Mn2FePb (P4/mmm)

This crystal was built from Mn2FeGe (P4/mmm) by replacing Ge by Pb. Relaxed with PBEsol (GPAW) in place of PBEsol (VASP), this cell has proportions that differ by 6%, so its geometry is uncertain.

The geometry is from PBEsol (VASP, 500 eV cutoff) under symmetry constraints. Values from the machine-learned potential MACE-MPA-0 follow a separate relaxation.

Computing times, on virtual CPUs of a shared Intel Xeon server
Method | k-points | One run
PBEsol (VASP) | 10×10×10 | not given
rMS-RPBEl (VASP) | 10×10×10 | not given
MACE-MPA-0 | n/a | under 1 s on 1 CPU
PBEsol+DMFT (w2dynamics) | 16×16×16 | 9.7 min on 8 CPUs
One run is the wall time to compute the 4-atom cell from scratch, at fixed geometry with those k-points, plus any analysis of its bands, orbitals and charges, which differs between methods. DMFT's k-points and times are for primitive cells, which can have fewer atoms, and one run covers its bands and all the iterations of its loop.

The formation energy's elemental references include antiferromagnetic fcc Mn. The anisotropy is the energy with the spins across an axis, as a mean over such directions, less that with them along it. Here that axis is the crystal's main axis of symmetry. It is the spin-orbit part alone, with no dipolar or shape energy, for a perfectly ordered crystal at 0 K, from the magnetic force theorem on a finer k-mesh than the one listed (in the first method, 16×16×18). In tests on 17 metals, PBEsol gave the measured sign for 16, but came within a factor of two for only 10. Bulk Mn2FePb was computed with parallel spins. At its relaxed geometry under PBEsol, the lower of two antiparallel starts ends within 15 meV per magnetic atom, so the true order is left open.

Tetragonal, P4/mmm (No. 123), with a = 3.973 Å, c = 3.696 Å
Mn 2e (0, 1/2, 1/2)
Fe 1a (0, 0, 0)
Pb 1c (1/2, 1/2, 0)

At 0 K, PBEsol finds no imaginary vibration at the zone centre. In PBEsol it is unstable against its elements.

Property | PBEsol | MACE-MPA-0
Formation energy (eV/atom) | 0.440 | 0.387
Spin moment per atom (μB) | 2.00 | n/a
Volume per atom (Å³) | 14.58 | 15.71
Magnetocrystalline anisotropy (positive for an easy axis), in meV/atom | −0.335 | n/a

It has no band gap in PBEsol, and the states at the Fermi level are mainly Mn d and Fe d. In GPAW, PBEsol gives a spin moment per atom of 1.64 μB, a volume per atom of 14.07 Å³ and a magnetocrystalline anisotropy (positive for an easy axis) of 0.086 meV/atom. LDA in the program GPAW disagrees on the magnetocrystalline anisotropy (positive for an easy axis), giving −0.177 meV/atom. r2SCAN in the program VASP has no result, as it relaxes the crystal to another structure. Dynamical mean-field theory (PBEsol+DMFT in w2dynamics; U = 6.6 eV and J = 0.82 eV on Fe d; U = 6 eV and J = 0.76 eV on Mn d) describes the paramagnet at 600 K. Such results depend on U and J. The paramagnet is a bad metal, in which d electrons of Mn and Fe scatter too strongly to form quasiparticles, so it has no mass enhancement. It has unscreened d moments of up to 3.0 μB.